Relaxed structures: CdZn3Se4

Biaxial strain was applied to CdZn3Se4 in the (11-20) plane. Positive strain is tensile. Indices refer to the conventional cell of the ordered crystal (R3m). The atoms and the rest of the lattice relaxed, so that the only stress is the imposed one.

CdZn3Se4 (R3m), relaxed in HSE06 (our DFT code):
{"group": "R3m", "cell": {"a": 4.101, "c": 40.459}, "sites": [["Cd", "3a", 0, 0, 0.5011], ["Se", "3a", 0, 0, 0.061], ["Se", "3a", 0, 0, 0.3138], ["Se", "3a", 0, 0, 0.5665], ["Se", "3a", 0, 0, 0.8078], ["Zn", "3a", 0, 0, 0.2528], ["Zn", "3a", 0, 0, 0.747], ["Zn", "3a", 0, 0, 0]]}

CdZn3Se4 (R3m), relaxed in r2SCAN+D3(BJ) (our DFT code):
{"group": "R3m", "cell": {"a": 4.053, "c": 40.111}, "sites": [["Cd", "3a", 0, 0, 0.5015], ["Se", "3a", 0, 0, 0.0608], ["Se", "3a", 0, 0, 0.3139], ["Se", "3a", 0, 0, 0.5669], ["Se", "3a", 0, 0, 0.8073], ["Zn", "3a", 0, 0, 0.253], ["Zn", "3a", 0, 0, 0.7467], ["Zn", "3a", 0, 0, 0]]}

CdZn3Se4 (R3m), relaxed in BLYP (SIESTA):
{"group": "R3m", "cell": {"a": 4.186, "c": 41.229}, "sites": [["Cd", "3a", 0, 0, 0.4989], ["Se", "3a", 0, 0, 0.1922], ["Se", "3a", 0, 0, 0.4333], ["Se", "3a", 0, 0, 0.6863], ["Se", "3a", 0, 0, 0.9391], ["Zn", "3a", 0, 0, 0.0001], ["Zn", "3a", 0, 0, 0.253], ["Zn", "3a", 0, 0, 0.7473]]}

CdZn3Se4 (R3m), -2.4% biaxial strain in the (11-20) plane, relaxed in HSE06 (our DFT code):
{"group": "Cm", "cell": {"a": 6.932, "b": 4.186, "c": 13.364, "beta": 99.96}, "sites": [["Cd", "2a", 0.0069, 0.5, 0.4974], ["Se", "2a", 0.1823, 0.5, 0.0575], ["Se", "2a", 0.1917, 0, 0.5757], ["Se", "2a", 0.4268, 0, 0.2992], ["Se", "2a", 0.4372, 0.5, 0.816], ["Zn", "2a", 0.0019, 0, 0.0012], ["Zn", "2a", 0.2462, 0.5, 0.2427], ["Zn", "2a", 0.257, 0, 0.7603]]}

CdZn3Se4 (R3m), -2.4% biaxial strain in the (11-20) plane, relaxed in PBEsol (our DFT code):
{"group": "Cm", "cell": {"a": 6.849, "b": 4.141, "c": 13.221, "beta": 99.94}, "sites": [["Cd", "2a", 0.0076, 0.5, 0.4967], ["Se", "2a", 0.1819, 0.5, 0.0573], ["Se", "2a", 0.1925, 0, 0.5765], ["Se", "2a", 0.4253, 0, 0.2985], ["Se", "2a", 0.4373, 0.5, 0.8162], ["Zn", "2a", 0.0021, 0, 0.0014], ["Zn", "2a", 0.2454, 0.5, 0.2425], ["Zn", "2a", 0.2579, 0, 0.7609]]}

CdZn3Se4 (R3m), -2.4% biaxial strain in the (11-20) plane, relaxed in r2SCAN (our DFT code):
{"group": "Cm", "cell": {"a": 6.891, "b": 4.164, "c": 13.314, "beta": 99.94}, "sites": [["Cd", "2a", 0.0083, 0.5, 0.4967], ["Se", "2a", 0.1817, 0.5, 0.0573], ["Se", "2a", 0.1934, 0, 0.5769], ["Se", "2a", 0.425, 0, 0.2983], ["Se", "2a", 0.4376, 0.5, 0.8165], ["Zn", "2a", 0.0016, 0, 0.0012], ["Zn", "2a", 0.2447, 0.5, 0.2421], ["Zn", "2a", 0.2577, 0, 0.7609]]}

CdZn3Se4 (R3m), -2.4% biaxial strain in the (11-20) plane, relaxed in r2SCAN+D3(BJ) (our DFT code):
{"group": "Cm", "cell": {"a": 6.852, "b": 4.143, "c": 13.248, "beta": 99.93}, "sites": [["Cd", "2a", 0.0091, 0.5, 0.4964], ["Se", "2a", 0.1815, 0.5, 0.0573], ["Se", "2a", 0.194, 0, 0.5771], ["Se", "2a", 0.424, 0, 0.2981], ["Se", "2a", 0.4375, 0.5, 0.8165], ["Zn", "2a", 0.0018, 0, 0.0013], ["Zn", "2a", 0.2441, 0.5, 0.2421], ["Zn", "2a", 0.2581, 0, 0.7612]]}

CdZn3Se4 (R3m), -1.2% biaxial strain in the (11-20) plane, relaxed in HSE06 (our DFT code):
{"group": "Cm", "cell": {"a": 7.017, "b": 4.141, "c": 13.528, "beta": 99.96}, "sites": [["Cd", "2a", 0.0024, 0.5, 0.497], ["Se", "2a", 0.1844, 0.5, 0.0581], ["Se", "2a", 0.1917, 0, 0.5761], ["Se", "2a", 0.4306, 0, 0.2999], ["Se", "2a", 0.4381, 0.5, 0.8166], ["Zn", "2a", 0.0009, 0, 0.0006], ["Zn", "2a", 0.247, 0.5, 0.2421], ["Zn", "2a", 0.2548, 0, 0.7596]]}

CdZn3Se4 (R3m), -1.2% biaxial strain in the (11-20) plane, relaxed in PBEsol (our DFT code):
{"group": "Cm", "cell": {"a": 6.933, "b": 4.094, "c": 13.383, "beta": 99.94}, "sites": [["Cd", "2a", 0.0024, 0.5, 0.4962], ["Se", "2a", 0.1843, 0.5, 0.058], ["Se", "2a", 0.1921, 0, 0.577], ["Se", "2a", 0.4299, 0, 0.2992], ["Se", "2a", 0.4382, 0.5, 0.8168], ["Zn", "2a", 0.0011, 0, 0.0008], ["Zn", "2a", 0.2467, 0.5, 0.2419], ["Zn", "2a", 0.2553, 0, 0.7602]]}

CdZn3Se4 (R3m), -1.2% biaxial strain in the (11-20) plane, relaxed in r2SCAN (our DFT code):
{"group": "Cm", "cell": {"a": 6.976, "b": 4.118, "c": 13.478, "beta": 99.94}, "sites": [["Cd", "2a", 0.0028, 0.5, 0.4963], ["Se", "2a", 0.1842, 0.5, 0.0579], ["Se", "2a", 0.1926, 0, 0.5774], ["Se", "2a", 0.4297, 0, 0.299], ["Se", "2a", 0.4384, 0.5, 0.8171], ["Zn", "2a", 0.0008, 0, 0.0006], ["Zn", "2a", 0.2462, 0.5, 0.2414], ["Zn", "2a", 0.2552, 0, 0.7603]]}

CdZn3Se4 (R3m), -1.2% biaxial strain in the (11-20) plane, relaxed in r2SCAN+D3(BJ) (our DFT code):
{"group": "Cm", "cell": {"a": 6.936, "b": 4.096, "c": 13.411, "beta": 99.93}, "sites": [["Cd", "2a", 0.003, 0.5, 0.496], ["Se", "2a", 0.1841, 0.5, 0.0579], ["Se", "2a", 0.1928, 0, 0.5776], ["Se", "2a", 0.4293, 0, 0.2988], ["Se", "2a", 0.4384, 0.5, 0.8171], ["Zn", "2a", 0.0009, 0, 0.0007], ["Zn", "2a", 0.246, 0.5, 0.2414], ["Zn", "2a", 0.2555, 0, 0.7605]]}

CdZn3Se4 (R3m), +1.2% biaxial strain in the (11-20) plane, relaxed in HSE06 (our DFT code):
{"group": "Cm", "cell": {"a": 7.188, "b": 4.063, "c": 13.857, "beta": 99.96}, "sites": [["Cd", "2a", 0.0039, 0.5, 0.5036], ["Se", "2a", 0.0601, 0, 0.1825], ["Se", "2a", 0.0644, 0.5, 0.6989], ["Se", "2a", 0.3072, 0.5, 0.4232], ["Se", "2a", 0.3123, 0, 0.9409], ["Zn", "2a", 0.0008, 0, 0.0004], ["Zn", "2a", 0.2484, 0.5, 0.2416], ["Zn", "2a", 0.2529, 0, 0.7588]]}

CdZn3Se4 (R3m), +1.2% biaxial strain in the (11-20) plane, relaxed in PBEsol (our DFT code):
{"group": "Cm", "cell": {"a": 7.102, "b": 4.012, "c": 13.708, "beta": 99.94}, "sites": [["Cd", "2a", 0.0043, 0.5, 0.5043], ["Se", "2a", 0.06, 0, 0.1822], ["Se", "2a", 0.0643, 0.5, 0.6996], ["Se", "2a", 0.3069, 0.5, 0.4223], ["Se", "2a", 0.3122, 0, 0.941], ["Zn", "2a", 0.0009, 0, 0.0003], ["Zn", "2a", 0.2485, 0.5, 0.2411], ["Zn", "2a", 0.2529, 0, 0.7591]]}

CdZn3Se4 (R3m), +1.2% biaxial strain in the (11-20) plane, relaxed in r2SCAN (our DFT code):
{"group": "Cm", "cell": {"a": 7.146, "b": 4.038, "c": 13.805, "beta": 99.94}, "sites": [["Cd", "2a", 0.4955, 0, 0.4958], ["Se", "2a", 0.1877, 0.5, 0.0589], ["Se", "2a", 0.193, 0, 0.5781], ["Se", "2a", 0.4357, 0, 0.3001], ["Se", "2a", 0.44, 0.5, 0.818], ["Zn", "2a", 0.2472, 0.5, 0.2405], ["Zn", "2a", 0.2516, 0, 0.759], ["Zn", "2a", 0.4993, 0.5, 0.9995]]}

CdZn3Se4 (R3m), +1.2% biaxial strain in the (11-20) plane, relaxed in r2SCAN+D3(BJ) (our DFT code):
{"group": "Cm", "cell": {"a": 7.104, "b": 4.014, "c": 13.737, "beta": 99.93}, "sites": [["Cd", "2a", 0.0049, 0.5, 0.5046], ["Se", "2a", 0.0599, 0, 0.1819], ["Se", "2a", 0.064, 0.5, 0.7], ["Se", "2a", 0.307, 0.5, 0.4216], ["Se", "2a", 0.3121, 0, 0.9411], ["Zn", "2a", 0.0008, 0, 0.0004], ["Zn", "2a", 0.2485, 0.5, 0.2408], ["Zn", "2a", 0.2527, 0, 0.7596]]}

CdZn3Se4 (R3m), +2.4% biaxial strain in the (11-20) plane, relaxed in HSE06 (our DFT code):
{"group": "Cm", "cell": {"a": 7.273, "b": 4.029, "c": 14.021, "beta": 99.96}, "sites": [["Cd", "2a", 0.0062, 0.5, 0.5037], ["Se", "2a", 0.0592, 0, 0.1822], ["Se", "2a", 0.063, 0.5, 0.6984], ["Se", "2a", 0.3066, 0.5, 0.4231], ["Se", "2a", 0.3112, 0, 0.9405], ["Zn", "2a", 0.0014, 0, 0.0008], ["Zn", "2a", 0.2494, 0.5, 0.2421], ["Zn", "2a", 0.2531, 0, 0.7592]]}

CdZn3Se4 (R3m), +2.4% biaxial strain in the (11-20) plane, relaxed in PBEsol (our DFT code):
{"group": "Cm", "cell": {"a": 7.186, "b": 3.977, "c": 13.871, "beta": 99.94}, "sites": [["Cd", "2a", 0.4933, 0, 0.4955], ["Se", "2a", 0.1891, 0.5, 0.0594], ["Se", "2a", 0.1939, 0, 0.5779], ["Se", "2a", 0.4374, 0, 0.301], ["Se", "2a", 0.4409, 0.5, 0.8182], ["Zn", "2a", 0.2468, 0.5, 0.2405], ["Zn", "2a", 0.2502, 0, 0.7583], ["Zn", "2a", 0.4984, 0.5, 0.9992]]}

CdZn3Se4 (R3m), +2.4% biaxial strain in the (11-20) plane, relaxed in r2SCAN (our DFT code):
{"group": "Cm", "cell": {"a": 7.23, "b": 4.004, "c": 13.969, "beta": 99.94}, "sites": [["Cd", "2a", 0.4929, 0, 0.4957], ["Se", "2a", 0.189, 0.5, 0.0593], ["Se", "2a", 0.1936, 0, 0.5783], ["Se", "2a", 0.4374, 0, 0.3006], ["Se", "2a", 0.4408, 0.5, 0.8184], ["Zn", "2a", 0.2471, 0.5, 0.2401], ["Zn", "2a", 0.2505, 0, 0.7585], ["Zn", "2a", 0.4986, 0.5, 0.9991]]}

CdZn3Se4 (R3m), +2.4% biaxial strain in the (11-20) plane, relaxed in r2SCAN+D3(BJ) (our DFT code):
{"group": "Cm", "cell": {"a": 7.188, "b": 3.978, "c": 13.9, "beta": 99.93}, "sites": [["Cd", "2a", 0.4925, 0, 0.4953], ["Se", "2a", 0.1892, 0.5, 0.0594], ["Se", "2a", 0.1936, 0, 0.5786], ["Se", "2a", 0.4379, 0, 0.3006], ["Se", "2a", 0.4409, 0.5, 0.8185], ["Zn", "2a", 0.2472, 0.5, 0.24], ["Zn", "2a", 0.2502, 0, 0.7586], ["Zn", "2a", 0.4985, 0.5, 0.9991]]}

CdZn3Se4 (R3m), +2.4% biaxial strain in the (11-20) plane, relaxed in BLYP (SIESTA):
{"group": "Cm", "cell": {"a": 7.425, "b": 4.112, "c": 14.29, "beta": 99.97}, "sites": [["Cd", "2a", 0.4942, 0, 0.4964], ["Se", "2a", 0.1886, 0.5, 0.0595], ["Se", "2a", 0.1936, 0, 0.5769], ["Se", "2a", 0.4374, 0, 0.301], ["Se", "2a", 0.4405, 0.5, 0.8178], ["Zn", "2a", 0.2473, 0.5, 0.2412], ["Zn", "2a", 0.2502, 0, 0.7578], ["Zn", "2a", 0.4982, 0.5, 0.9993]]}

CdZn3Se4 (R3m), +2.4% biaxial strain in the (11-20) plane, other dimensions held, relaxed in HSE06 (our DFT code):
{"group": "Cm", "cell": {"a": 7.273, "b": 4.101, "c": 14.021, "beta": 99.96}, "sites": [["Cd", "2a", 0.4962, 0, 0.497], ["Se", "2a", 0.1876, 0.5, 0.0592], ["Se", "2a", 0.1927, 0, 0.5764], ["Se", "2a", 0.4354, 0, 0.3014], ["Se", "2a", 0.4399, 0.5, 0.8174], ["Zn", "2a", 0.2471, 0.5, 0.2412], ["Zn", "2a", 0.2517, 0, 0.758], ["Zn", "2a", 0.4993, 0.5, 0.9994]]}

CdZn3Se4 (R3m), +2.4% biaxial strain in the (11-20) plane, other dimensions held, relaxed in PBEsol (our DFT code):
{"group": "Cm", "cell": {"a": 7.186, "b": 4.052, "c": 13.871, "beta": 99.94}, "sites": [["Cd", "2a", 0.0041, 0.5, 0.5037], ["Se", "2a", 0.06, 0, 0.1823], ["Se", "2a", 0.0645, 0.5, 0.6992], ["Se", "2a", 0.3069, 0.5, 0.4227], ["Se", "2a", 0.3123, 0, 0.9409], ["Zn", "2a", 0.0008, 0, 0.0005], ["Zn", "2a", 0.2484, 0.5, 0.2415], ["Zn", "2a", 0.253, 0, 0.7591]]}

CdZn3Se4 (R3m), +2.4% biaxial strain in the (11-20) plane, other dimensions held, relaxed in r2SCAN (our DFT code):
{"group": "Cm", "cell": {"a": 7.23, "b": 4.077, "c": 13.969, "beta": 99.94}, "sites": [["Cd", "2a", 0.4957, 0, 0.4964], ["Se", "2a", 0.1877, 0.5, 0.059], ["Se", "2a", 0.193, 0, 0.5778], ["Se", "2a", 0.4355, 0, 0.3004], ["Se", "2a", 0.4401, 0.5, 0.8179], ["Zn", "2a", 0.2471, 0.5, 0.2404], ["Zn", "2a", 0.2518, 0, 0.7587], ["Zn", "2a", 0.4993, 0.5, 0.9994]]}

CdZn3Se4 (R3m), +2.4% biaxial strain in the (11-20) plane, other dimensions held, relaxed in r2SCAN+D3(BJ) (our DFT code):
{"group": "Cm", "cell": {"a": 7.188, "b": 4.053, "c": 13.9, "beta": 99.93}, "sites": [["Cd", "2a", 0.0046, 0.5, 0.504], ["Se", "2a", 0.0599, 0, 0.182], ["Se", "2a", 0.0643, 0.5, 0.6996], ["Se", "2a", 0.3069, 0.5, 0.422], ["Se", "2a", 0.3122, 0, 0.941], ["Zn", "2a", 0.0008, 0, 0.0006], ["Zn", "2a", 0.2484, 0.5, 0.2412], ["Zn", "2a", 0.2529, 0, 0.7596]]}
